Relaxed structures: CaTiO2Se

In CaTiO2Se, every Se atom was replaced by S or Te. Each began in the structure of CaTiO2Se, and the atoms and the lattice relaxed within its symmetry.

CaTiO2S (P3m1), held on the lattice of CaTiO2Se, relaxed in PBE:
{"group": "P3m1", "cell": {"a": 3.63, "c": 6.634}, "sites": [["Ca", "1a", 0, 0, 0.7192], ["O", "1a", 0, 0, 0.3458], ["O", "1c", "2/3", "1/3", 0.5846], ["S", "1b", "1/3", "2/3", 0.049], ["Ti", "1c", "2/3", "1/3", 0.3014]]}
